Relaxed structures: InGa2As3

In InGa2As3, one Ga atom in 8 (site 1 of 3) was replaced by Be, Al or Fe. All runs used one cell of 24 atoms, in which the atoms and the lattice relaxed.

InGa2As3 (Pmm2), relaxed in r2SCAN+rVV10:
{"group": "Pmm2", "cell": {"a": 4.087, "b": 12.292, "c": 5.796}, "sites": [["As", "1a", 0, 0, 0.264], ["As", "1d", 0.5, 0.5, 0.7615], ["As", "2g", 0, 0.3436, 0.2629], ["As", "2h", 0.5, 0.1693, 0.7232], ["Ga", "1b", 0, 0.5, 0.0036], ["Ga", "1c", 0.5, 0, 0.4972], ["Ga", "2h", 0.5, 0.3401, 0.5015], ["In", "2g", 0, 0.1712, 0.9992]]}

InGa2As3 (Pmm2), relaxed in PBE0:
{"group": "Pmm2", "cell": {"a": 4.105, "b": 12.353, "c": 5.828}, "sites": [["As", "1a", 0, 0, 0.2631], ["As", "1d", 0.5, 0.5, 0.7605], ["As", "2g", 0, 0.3432, 0.2619], ["As", "2h", 0.5, 0.1692, 0.7245], ["Ga", "1b", 0, 0.5, 0.0037], ["Ga", "1c", 0.5, 0, 0.4976], ["Ga", "2h", 0.5, 0.3397, 0.5017], ["In", "2g", 0, 0.171, 0.9994]]}

Be substituting for Ga (site 1 of 3) in InGa2As3 (Pmm2), 1 in 8, relaxed in r2SCAN:
24
Lattice="-4.0646 -0.0013 -5.8216 4.0646 -0.0013 -5.8216 0 -12.1662 -0.0028" pbc="T T T"
As -0.001 -7.959 -10.121
As 0 -0.031 -10.11
As 0.109 -4.19 -10.019
Ga -2.032 -8.003 -8.723
Ga 2.032 -7.963 -8.706
Ga 2.032 -0.072 -8.723
As 2.032 -10.11 -7.453
As 2.032 -2.207 -7.505
As -2.032 -10.104 -7.433
As -2.032 -2.075 -7.414
As 2.032 -5.944 -7.277
As -2.032 -6.061 -7.2
In 0.008 -10.084 -5.821
In 4.057 -10.084 -5.821
Ga 0.034 -6.016 -5.818
Ga 4.03 -6.016 -5.818
In 0.041 -2.154 -5.832
In 4.023 -2.154 -5.832
As 0.001 -7.957 -4.3
As 0 -0.03 -4.289
As -0.109 -4.189 -4.197
Ga 2.032 -4.136 -2.961
Be -2.032 -4.143 -2.916
Ga 2.032 -0.017 -2.922

Be substituting for Ga (site 1 of 3) in InGa2As3 (Pmm2), 1 in 8, relaxed in PBEsol:
24
Lattice="-4.0542 -0.0018 -5.8027 4.0542 -0.0018 -5.8027 0 -12.1253 -0.0037" pbc="T T T"
As -0.002 -7.93 -10.091
As 0 -0.035 -10.08
As 0.118 -4.176 -9.976
Ga -2.027 -7.973 -8.696
Ga 2.027 -7.932 -8.679
Ga 2.027 -0.079 -8.693
As 2.027 -2.217 -7.486
As -2.027 -10.07 -7.408
As 2.027 -10.076 -7.432
As -2.027 -2.072 -7.384
As 2.027 -5.91 -7.262
As -2.027 -6.038 -7.174
In 0.009 -10.05 -5.802
In 4.045 -10.05 -5.802
Ga 0.037 -5.99 -5.804
Ga 4.018 -5.99 -5.804
In 0.044 -2.152 -5.812
In 4.01 -2.152 -5.812
As 0.002 -7.928 -4.289
As 0 -0.033 -4.277
As -0.118 -4.175 -4.174
Ga 2.027 -4.123 -2.954
Be -2.027 -4.132 -2.91
Ga 2.027 -0.019 -2.911

Be substituting for Ga (site 1 of 3) in InGa2As3 (Pmm2), 1 in 8, relaxed in r2SCAN+rVV10:
24
Lattice="-4.0481 -0.0013 -5.8005 4.0481 -0.0013 -5.8005 0 -12.1169 -0.0028" pbc="T T T"
As -0.001 -7.925 -10.084
As 0 -0.031 -10.074
As 0.11 -4.174 -9.98
Ga -2.024 -7.969 -8.691
Ga 2.024 -7.93 -8.675
Ga 2.024 -0.073 -8.691
As 2.024 -2.201 -7.48
As -2.024 -10.063 -7.407
As 2.024 -10.068 -7.428
As -2.024 -2.067 -7.387
As 2.024 -5.918 -7.251
As -2.024 -6.036 -7.172
In 0.008 -10.042 -5.799
In 4.04 -10.042 -5.799
Ga 0.035 -5.991 -5.799
Ga 4.014 -5.991 -5.799
In 0.042 -2.146 -5.81
In 4.006 -2.146 -5.81
As 0.001 -7.924 -4.284
As 0 -0.03 -4.274
As -0.11 -4.173 -4.179
Ga 2.024 -4.12 -2.95
Be -2.024 -4.128 -2.906
Ga 2.024 -0.017 -2.911

Be substituting for Ga (site 1 of 3) in InGa2As3 (Pmm2), 1 in 8, relaxed in HSE06:
24
Lattice="-4.0729 -0.0005 -5.8098 4.0729 -0.0005 -5.8098 0 -12.2272 -0.0011" pbc="T T T"
As -0.001 -8.001 -10.107
As 0.001 -0.031 -10.098
As 0.115 -4.203 -10.001
Ga -2.036 -8.046 -8.703
Ga 2.036 -8.003 -8.685
Ga 2.036 -0.075 -8.701
As 2.036 -2.224 -7.487
As -2.036 -10.154 -7.412
As 2.036 -10.16 -7.432
As -2.036 -2.085 -7.397
As 2.036 -5.965 -7.269
As -2.036 -6.089 -7.189
In 0.008 -10.135 -5.803
In 4.065 -10.135 -5.803
Ga 0.034 -6.044 -5.805
Ga 4.039 -6.044 -5.805
In 0.04 -2.164 -5.815
In 4.033 -2.164 -5.815
As 0.001 -8 -4.297
As -0.001 -0.03 -4.288
As -0.115 -4.203 -4.191
Ga 2.036 -4.154 -2.954
Be -2.036 -4.159 -2.905
Ga 2.036 -0.017 -2.914

Al substituting for Ga (site 1 of 3) in InGa2As3 (Pmm2), 1 in 8, relaxed in r2SCAN:
24
Lattice="-4.1045 -0.0007 -5.8186 4.1045 -0.0007 -5.8186 0 -12.3403 -0.0014" pbc="T T T"
Ga -0.003 -6.174 -11.616
As 0 -8.103 -10.109
As 0.002 -4.243 -10.106
As 0 -0.002 -10.101
Ga -2.052 -8.145 -8.72
Ga 2.052 -8.145 -8.719
Ga -2.052 -4.196 -8.723
Al 2.052 -4.191 -8.719
As -2.052 -10.253 -7.428
As 2.052 -10.251 -7.429
As -2.052 -2.09 -7.426
As 2.052 -2.086 -7.433
As -2.052 -6.171 -7.208
As 2.052 -6.168 -7.211
In 0 -10.229 -5.825
Ga 0.003 -6.173 -5.798
In 0.003 -2.114 -5.824
As 0 -8.103 -4.29
As -0.002 -4.242 -4.288
As 0 -0.002 -4.283
Ga -2.052 -12.336 -2.927
Ga 2.052 -0.001 -2.925
In 0 -10.229 -0.007
In -0.003 -2.114 -0.005

Al substituting for Ga (site 1 of 3) in InGa2As3 (Pmm2), 1 in 8, relaxed in PBEsol:
24
Lattice="-4.0978 -0.0006 -5.7994 4.0978 -0.0006 -5.7994 0 -12.3165 -0.0014" pbc="T T T"
Ga -0.002 -6.163 -11.581
As 0.001 -8.089 -10.075
As -0.001 -4.234 -10.074
As 0 -0.002 -10.068
Ga -2.049 -8.129 -8.692
Ga 2.049 -8.129 -8.691
Ga -2.049 -4.188 -8.694
Al 2.049 -4.183 -8.691
As -2.049 -10.233 -7.402
As 2.049 -10.23 -7.402
As -2.049 -2.086 -7.4
As 2.049 -2.079 -7.405
As -2.049 -6.159 -7.184
As 2.049 -6.159 -7.186
In 0 -10.21 -5.805
Ga 0.002 -6.162 -5.782
In 0.002 -2.111 -5.804
As -0.001 -8.088 -4.276
As 0.001 -4.234 -4.275
As 0 -0.002 -4.269
Ga -2.049 -12.31 -2.917
Ga 2.049 -0.001 -2.915
In 0 -10.209 -0.006
In -0.002 -2.11 -0.004

Al substituting for Ga (site 1 of 3) in InGa2As3 (Pmm2), 1 in 8, relaxed in r2SCAN+rVV10:
24
Lattice="-4.0889 -0.0007 -5.7957 4.0889 -0.0007 -5.7957 0 -12.295 -0.0015" pbc="T T T"
Ga -0.003 -6.152 -11.572
As 0 -8.073 -10.068
As 0.001 -4.229 -10.067
As 0 -0.002 -10.061
Ga -2.044 -8.115 -8.685
Ga 2.044 -8.115 -8.685
Ga -2.044 -4.182 -8.689
Al 2.044 -4.176 -8.685
As -2.044 -10.216 -7.401
As 2.044 -10.213 -7.401
As -2.044 -2.083 -7.398
As 2.044 -2.077 -7.404
As -2.044 -6.148 -7.179
As 2.044 -6.147 -7.181
In 0 -10.191 -5.801
Ga 0.003 -6.151 -5.777
In 0.003 -2.107 -5.8
As 0 -8.072 -4.272
As -0.001 -4.228 -4.271
As 0 -0.001 -4.265
Ga -2.044 -12.289 -2.915
Ga 2.044 -0.001 -2.913
In 0 -10.19 -0.006
In -0.003 -2.106 -0.004

Al substituting for Ga (site 1 of 3) in InGa2As3 (Pmm2), 1 in 8, relaxed in PBE0:
24
Lattice="-4.1053 -0.0005 -5.8265 4.1053 -0.0005 -5.8265 0 -12.3532 -0.001" pbc="T T T"
Ga -0.002 -6.179 -11.633
As 0 -8.116 -10.128
As 0.002 -4.243 -10.124
As 0 -0.002 -10.12
Ga -2.053 -8.157 -8.731
Ga 2.053 -8.156 -8.731
Ga -2.053 -4.197 -8.733
Al 2.053 -4.193 -8.731
As -2.053 -10.264 -7.432
As 2.053 -10.262 -7.433
As -2.053 -2.091 -7.431
As 2.053 -2.09 -7.435
As -2.053 -6.177 -7.223
As 2.053 -6.173 -7.224
In 0 -10.242 -5.831
Ga 0.002 -6.178 -5.806
In 0.002 -2.115 -5.829
As 0 -8.115 -4.301
As -0.002 -4.242 -4.298
As 0 -0.001 -4.293
Ga -2.053 -12.35 -2.927
Ga 2.053 -0.001 -2.926
In 0 -10.242 -0.004
In -0.002 -2.114 -0.003

Al substituting for Ga (site 1 of 3) in InGa2As3 (Pmm2), 1 in 8, relaxed in HSE06:
24
Lattice="-4.1099 -0.0005 -5.8305 4.1099 -0.0005 -5.8305 0 -12.3672 -0.001" pbc="T T T"
Ga -0.002 -6.185 -11.64
As 0 -8.125 -10.135
As 0.003 -4.247 -10.131
As 0 -0.002 -10.127
Ga -2.055 -8.166 -8.737
Ga 2.055 -8.165 -8.737
Ga -2.055 -4.202 -8.739
Al 2.055 -4.197 -8.737
As -2.055 -10.276 -7.438
As 2.055 -10.274 -7.438
As -2.055 -2.093 -7.436
As 2.055 -2.093 -7.441
As -2.055 -6.184 -7.227
As 2.055 -6.179 -7.23
In 0 -10.254 -5.835
Ga 0.002 -6.185 -5.81
In 0.002 -2.117 -5.834
As 0 -8.124 -4.304
As -0.003 -4.246 -4.3
As 0 -0.002 -4.296
Ga -2.055 -12.364 -2.93
Ga 2.055 -0.001 -2.928
In 0 -10.253 -0.005
In -0.002 -2.117 -0.003

Fe substituting for Ga (site 1 of 3) in InGa2As3 (Pmm2), 1 in 8, spin-polarized, relaxed in r2SCAN:
24
Lattice="-4.1021 0.0004 -5.8081 4.1021 0.0004 -5.8081 0 -12.3492 0.0009" pbc="T T T"
Ga -0.008 -6.172 -11.596
As 0 -8.105 -10.088
As 0.023 -4.248 -10.069
As -0.002 -0.004 -10.084
Ga -2.051 -8.146 -8.7
Ga 2.051 -8.138 -8.699
Fe 2.051 -4.191 -8.702
As 2.051 -2.102 -7.452
As -2.051 -10.259 -7.414
As 2.051 -10.25 -7.414
As -2.051 -2.096 -7.412
As -2.051 -6.169 -7.193
As 2.051 -6.154 -7.207
In -0.001 -10.235 -5.81
Ga 0.008 -6.172 -5.788
In 0.011 -2.127 -5.812
In 4.091 -2.127 -5.812
As 0 -8.105 -4.28
As -0.023 -4.249 -4.261
As 0.002 -0.005 -4.276
Ga -2.051 -12.338 -2.915
Ga 2.051 -4.2 -2.909
Ga 2.051 -0.003 -2.915
In 0.001 -10.236 -0.002

Fe substituting for Ga (site 1 of 3) in InGa2As3 (Pmm2), 1 in 8, spin-polarized, relaxed in PBEsol:
24
Lattice="-4.0912 -0.0057 -5.7641 4.0912 -0.0057 -5.7641 0 -12.2904 -0.0121" pbc="T T T"
As -0.002 -8.069 -10.025
As 0.07 -4.246 -9.96
As -0.001 -0.027 -10.006
Ga -2.046 -8.108 -8.642
Ga 2.046 -8.087 -8.636
Fe 2.046 -4.176 -8.642
Ga 2.046 -0.017 -8.638
As -2.046 -10.217 -7.368
As 2.046 -10.208 -7.37
As 2.046 -2.165 -7.425
As -2.046 -2.102 -7.354
As 2.046 -6.067 -7.196
As -2.046 -6.138 -7.147
In -4.088 -10.193 -5.773
In -0.003 -10.193 -5.773
Ga 0.008 -6.126 -5.761
Ga 4.083 -6.126 -5.761
In 0.015 -2.143 -5.766
In 4.076 -2.143 -5.766
As 0.002 -8.063 -4.261
As -0.07 -4.24 -4.196
As 0.001 -0.021 -4.242
Ga 2.046 -4.18 -2.919
Ga 2.046 -0.011 -2.889

Fe substituting for Ga (site 1 of 3) in InGa2As3 (Pmm2), 1 in 8, spin-polarized, relaxed in r2SCAN+rVV10:
24
Lattice="-4.0855 0.0003 -5.7852 4.0855 0.0003 -5.7852 0 -12.3024 0.0006" pbc="T T T"
Ga -0.007 -6.148 -11.552
As 0 -8.073 -10.048
As 0.023 -4.234 -10.029
As -0.002 -0.005 -10.044
Ga -2.043 -8.114 -8.665
Ga 2.043 -8.107 -8.665
Fe 2.043 -4.176 -8.667
As -2.043 -10.219 -7.386
As 2.043 -10.211 -7.387
As -2.043 -2.088 -7.385
As 2.043 -2.096 -7.423
As -2.043 -6.146 -7.165
As 2.043 -6.131 -7.178
In -0.001 -10.196 -5.786
Ga 0.007 -6.148 -5.767
In 0.011 -2.12 -5.788
In 4.075 -2.12 -5.788
As 0 -8.073 -4.263
As 0.002 -0.005 -4.259
As -0.023 -4.234 -4.243
Ga -2.043 -12.293 -2.903
Ga 2.043 -4.184 -2.898
Ga 2.043 -0.003 -2.903
In 0.001 -10.196 -0.001
